Relaxed structures: Mo8Cr4S8AsSe15

A second As atom was put on Se sites at different distances from the first, in As-doped Mo2CrS2Se4. All runs used one cell of 36 atoms, in which the atoms and the lattice relaxed.

Mo8Cr4S8AsSe15 (P3m1), spin-polarized, relaxed in r2SCAN+rVV10:
{"group": "P3m1", "cell": {"a": 6.586, "c": 19.318}, "sites": [["As", "1a", 0, 0, 0.77], ["Cr", "1a", 0, 0, 0.9963], ["Cr", "3d", 0.0008, 0.5004, 0.9961], ["Mo", "1a", 0, 0, 0.3463], ["Mo", "1c", "2/3", "1/3", 0.685], ["Mo", "3d", 0.1664, 0.3328, 0.6848], ["Mo", "3d", 0.5, 0, 0.3463], ["S", "1c", "2/3", "1/3", 0.0689], ["S", "1c", "2/3", "1/3", 0.9228], ["S", "3d", 0.1654, 0.3309, 0.9224], ["S", "3d", 0.1667, 0.3334, 0.0693], ["Se", "1a", 0, 0, 0.5988], ["Se", "1c", "2/3", "1/3", 0.2603], ["Se", "1c", "2/3", "1/3", 0.4322], ["Se", "3d", 0.0004, 0.5002, 0.7701], ["Se", "3d", 0.1666, 0.3333, 0.2603], ["Se", "3d", 0.1667, 0.3334, 0.4323], ["Se", "3d", 0.5009, 0.0019, 0.5986]]}

Mo8Cr4S8AsSe15 (P3m1), spin-polarized, relaxed in rVV10 (doubtful):
{"group": "P3m1", "cell": {"a": 6.584, "c": 19.456}, "sites": [["As", "1a", 0, 0, 0.7729], ["Cr", "1a", 0, 0, 0.9985], ["Cr", "3d", 0.003, 0.5015, 0.998], ["Mo", "1a", 0, 0, 0.3442], ["Mo", "1c", "2/3", "1/3", 0.6846], ["Mo", "3d", 0.1658, 0.3317, 0.6845], ["Mo", "3d", 0.5, 0, 0.3441], ["S", "1c", "2/3", "1/3", 0.0707], ["S", "1c", "2/3", "1/3", 0.9262], ["S", "3d", 0.1671, 0.3342, 0.9251], ["S", "3d", 0.168, 0.3359, 0.0717], ["Se", "1a", 0, 0, 0.5964], ["Se", "1c", "2/3", "1/3", 0.2562], ["Se", "1c", "2/3", "1/3", 0.432], ["Se", "3d", 0.0002, 0.5001, 0.7718], ["Se", "3d", 0.1666, 0.3332, 0.2563], ["Se", "3d", 0.1667, 0.3334, 0.432], ["Se", "3d", 0.5007, 0.0014, 0.5964]]}

Mo4Cr2S4AsSe7 (Pm), close pair, spin-polarized, relaxed in r2SCAN+rVV10:
{"group": "Pm", "cell": {"a": 5.692, "b": 3.299, "c": 18.769, "beta": 96.12}, "sites": [["As", "1b", 0.0377, 0.5, 0.7778], ["Cr", "1a", 0.6083, 0, 0.0061], ["Cr", "1b", 0.1055, 0.5, 0.0064], ["Mo", "1a", 0.3858, 0, 0.3345], ["Mo", "1a", 0.8509, 0, 0.6865], ["Mo", "1b", 0.3298, 0.5, 0.686], ["Mo", "1b", 0.886, 0.5, 0.3345], ["S", "1a", 0.9161, 0, 0.93], ["S", "1a", 0.9671, 0, 0.0821], ["S", "1b", 0.4113, 0.5, 0.9303], ["S", "1b", 0.4669, 0.5, 0.0814], ["Se", "1a", 0.4769, 0, 0.5981], ["Se", "1a", 0.5366, 0, 0.7732], ["Se", "1a", 0.6881, 0, 0.2456], ["Se", "1a", 0.7508, 0, 0.4235], ["Se", "1b", 0.1883, 0.5, 0.2456], ["Se", "1b", 0.2509, 0.5, 0.4236], ["Se", "1b", 0.9764, 0.5, 0.5952]]}

Mo4Cr2S4AsSe7 (Pm), close pair, spin-polarized, relaxed in rVV10 (doubtful):
{"group": "Pm", "cell": {"a": 5.699, "b": 3.303, "c": 18.992, "beta": 95.99}, "sites": [["As", "1b", 0.0374, 0.5, 0.7797], ["Cr", "1a", 0.6097, 0, 0.0075], ["Cr", "1b", 0.1097, 0.5, 0.0081], ["Mo", "1a", 0.3857, 0, 0.3336], ["Mo", "1a", 0.8508, 0, 0.6849], ["Mo", "1b", 0.3273, 0.5, 0.6848], ["Mo", "1b", 0.8859, 0.5, 0.3336], ["S", "1a", 0.9153, 0, 0.9328], ["S", "1a", 0.9665, 0, 0.0831], ["S", "1b", 0.4126, 0.5, 0.9328], ["S", "1b", 0.4673, 0.5, 0.0829], ["Se", "1a", 0.4757, 0, 0.5956], ["Se", "1a", 0.5369, 0, 0.7737], ["Se", "1a", 0.688, 0, 0.2435], ["Se", "1a", 0.7508, 0, 0.4241], ["Se", "1b", 0.188, 0.5, 0.2434], ["Se", "1b", 0.2511, 0.5, 0.4242], ["Se", "1b", 0.9746, 0.5, 0.5923]]}

Mo4Cr2S4AsSe7 (Cm), middle pair, spin-polarized, relaxed in r2SCAN+rVV10:
{"group": "Cm", "cell": {"a": 11.372, "b": 6.602, "c": 18.79, "beta": 95.88}, "sites": [["As", "2a", 0.0172, 0, 0.7751], ["As", "2a", 0.4865, 0, 0.5908], ["Cr", "2a", 0.0544, 0.5, 0.0074], ["Cr", "2a", 0.0545, 0, 0.0075], ["Cr", "4b", 0.3054, 0.2509, 0.0074], ["Mo", "2a", 0.1631, 0.5, 0.6841], ["Mo", "2a", 0.1641, 0, 0.683], ["Mo", "2a", 0.4427, 0, 0.3359], ["Mo", "2a", 0.4428, 0.5, 0.336], ["Mo", "4b", 0.1927, 0.2501, 0.336], ["Mo", "4b", 0.4245, 0.2497, 0.6838], ["S", "2a", 0.2082, 0, 0.9318], ["S", "2a", 0.2085, 0.5, 0.9316], ["S", "2a", 0.2341, 0.5, 0.0831], ["S", "2a", 0.2348, 0, 0.0828], ["S", "4b", 0.4594, 0.2509, 0.9314], ["S", "4b", 0.4847, 0.2497, 0.0834], ["Se", "2a", 0.0171, 0.5, 0.7741], ["Se", "2a", 0.0945, 0.5, 0.2471], ["Se", "2a", 0.0946, 0, 0.2472], ["Se", "2a", 0.1243, 0.5, 0.4248], ["Se", "2a", 0.1248, 0, 0.4248], ["Se", "2a", 0.4866, 0.5, 0.5931], ["Se", "4b", 0.2375, 0.2504, 0.5959], ["Se", "4b", 0.2669, 0.2498, 0.7707], ["Se", "4b", 0.3445, 0.2501, 0.2471], ["Se", "4b", 0.3748, 0.2498, 0.4248]]}

Mo4Cr2S4AsSe7 (Cm), middle pair, spin-polarized, relaxed in rVV10 (doubtful):
{"group": "Cm", "cell": {"a": 11.364, "b": 6.609, "c": 19.073, "beta": 95.78}, "sites": [["As", "2a", 0.0163, 0, 0.7785], ["As", "2a", 0.4844, 0, 0.588], ["Cr", "2a", 0.0562, 0, 0.0089], ["Cr", "2a", 0.0563, 0.5, 0.0087], ["Cr", "4b", 0.3062, 0.25, 0.0088], ["Mo", "2a", 0.1624, 0.5, 0.6847], ["Mo", "2a", 0.1636, 0, 0.6831], ["Mo", "2a", 0.4422, 0, 0.3341], ["Mo", "2a", 0.4423, 0.5, 0.334], ["Mo", "4b", 0.1922, 0.25, 0.334], ["Mo", "4b", 0.4258, 0.2501, 0.6842], ["S", "2a", 0.2085, 0, 0.9341], ["S", "2a", 0.2091, 0.5, 0.9341], ["S", "2a", 0.2345, 0.5, 0.0838], ["S", "2a", 0.2345, 0, 0.0839], ["S", "4b", 0.4593, 0.2506, 0.934], ["S", "4b", 0.4845, 0.2498, 0.0838], ["Se", "2a", 0.0178, 0.5, 0.7761], ["Se", "2a", 0.0938, 0.5, 0.2442], ["Se", "2a", 0.094, 0, 0.2441], ["Se", "2a", 0.1244, 0.5, 0.4242], ["Se", "2a", 0.1246, 0, 0.4242], ["Se", "2a", 0.487, 0.5, 0.5917], ["Se", "4b", 0.2372, 0.2498, 0.5949], ["Se", "4b", 0.2671, 0.2505, 0.7725], ["Se", "4b", 0.344, 0.25, 0.2442], ["Se", "4b", 0.3744, 0.2502, 0.4241]]}

Mo2CrS2Se4 (P3m1), spin-polarized, relaxed in r2SCAN+rVV10:
{"group": "P3m1", "cell": {"a": 3.284, "c": 19.561}, "sites": [["Cr", "1a", 0, 0, 0.9987], ["Mo", "1a", 0, 0, 0.3469], ["Mo", "1b", "1/3", "2/3", 0.6812], ["S", "1b", "1/3", "2/3", 0.0713], ["S", "1b", "1/3", "2/3", 0.9259], ["Se", "1a", 0, 0, 0.5962], ["Se", "1a", 0, 0, 0.7663], ["Se", "1b", "1/3", "2/3", 0.2618], ["Se", "1b", "1/3", "2/3", 0.4319]]}

Mo2CrS2Se4 (P3m1), spin-polarized, relaxed in rVV10 (doubtful):
{"group": "P3m1", "cell": {"a": 6.568, "c": 19.609}, "sites": [["Cr", "1a", 0, 0, 0.0003], ["Cr", "3d", 0.0021, 0.5011, 0.0003], ["Mo", "1a", 0, 0, 0.3445], ["Mo", "1c", "2/3", "1/3", 0.682], ["Mo", "3d", 0.1667, 0.3333, 0.682], ["Mo", "3d", 0.5, 0, 0.3445], ["S", "1c", "2/3", "1/3", 0.0726], ["S", "1c", "2/3", "1/3", 0.9279], ["S", "3d", 0.1677, 0.3354, 0.0733], ["S", "3d", 0.1677, 0.3355, 0.9273], ["Se", "1a", 0, 0, 0.5948], ["Se", "1a", 0, 0, 0.7693], ["Se", "1c", "2/3", "1/3", 0.2571], ["Se", "1c", "2/3", "1/3", 0.4318], ["Se", "3d", 0, 0.5, 0.5947], ["Se", "3d", 0.1666, 0.3333, 0.2572], ["Se", "3d", 0.1667, 0.3333, 0.4318], ["Se", "3d", 0.5001, 0.0001, 0.7693]]}
